Computed properties of Y2MnNiO6 (P-3m1)

Y2MnNiO6 was modelled from YMnO3 (P63/mmc) by making a 2 + 2 superlattice of Mn and Ni (0001) planes.

How was it computed?
The geometry is from LDA (GPAW, 800 eV cutoff) under symmetry constraints. Values from the machine-learned potential PET-OMat-S follow a separate relaxation.

Computing times, on virtual CPUs of a shared server
Method | k-points | One run
LDA (GPAW) | 10×10×2 | 16 min on 8 CPUs
PET-OMat-S | n/a | under 1 s on 1 CPU
One run is the wall time to compute the 20-atom cell from scratch, at fixed geometry with those k-points, plus any analysis of its bands, orbitals and charges, which differs between methods.

A machine-learned potential finds that this structure, once disturbed, distorts and gains at least 13 meV per atom. LDA often misses the gap of magnetic compounds like this one. The formation energy's elemental references include antiferromagnetic fcc Mn. The spins were started parallel, and another order may lie lower.

Where are the atoms?
The crystal is trigonal (P-3m1). Its primitive cell in POSCAR format:
Y2MnNiO6
1.0
3.4803 0 0
-1.7401 3.014 0
0 0 22.1458
O Ni Mn Y
12 2 2 4
Direct
0.6667 0.3333 0.2079
0.6667 0.3333 0.7056
0.3333 0.6667 0.4569
0.3333 0.6667 0.9569
0.3333 0.6667 0.2944
0.3333 0.6667 0.7921
0.6667 0.3333 0.0431
0.6667 0.3333 0.5431
0 0 0.1235
0 0 0.6261
0 0 0.3739
0 0 0.8765
0.3333 0.6667 0.3763
0.6667 0.3333 0.6237
0.3333 0.6667 0.8735
0.6667 0.3333 0.1265
0 0 0.2576
0 0 0.7424
0 0 0
0 0 0.5

What does the calculation predict?
Property | Method and value
Formation energy (eV/atom) | LDA gives −2.673
Spin moment per atom (μB) | LDA gives 0.38
Volume per atom (Å³) | LDA gives 11.62, PET-OMat-S gives 12.70
Bulk modulus (GPa) | PET-OMat-S gives 145

It has no band gap in LDA.

What is known of its stability?
At 0 K, PET-OMat-S finds it unstable, with imaginary vibration in a supercell of 80 atoms (down to 110i cm⁻¹).